Relaxed structures: WMoSe4

In a sheet of WMoSe4, every Mo atom was replaced by Ti or Re. Each began in the structure of WMoSe4, and the atoms and the in-plane lattice relaxed within its symmetry.

A sheet of WTiSe4, relaxed in LDA (GPAW):
6
Lattice="5.7866 0 0 0 3.2924 0 0 0 16.3004" pbc="T T F"
Se 3.864 0 6.488
Se 0.974 1.646 6.542
W 1.975 0 8.15
Ti 4.75 1.646 8.15
Se 3.864 0 9.812
Se 0.974 1.646 9.759

A sheet of WReSe4, unstable to distortion according to a learned potential, relaxed in LDA (GPAW):
6
Lattice="5.6326 0 0 0 3.1686 0 0 0 16.317" pbc="T T F"
Se 0.947 1.584 6.368
Se 3.738 0 6.587
W 1.714 0 8.158
Re 4.881 1.584 8.158
Se 3.738 0 9.73
Se 0.947 1.584 9.949
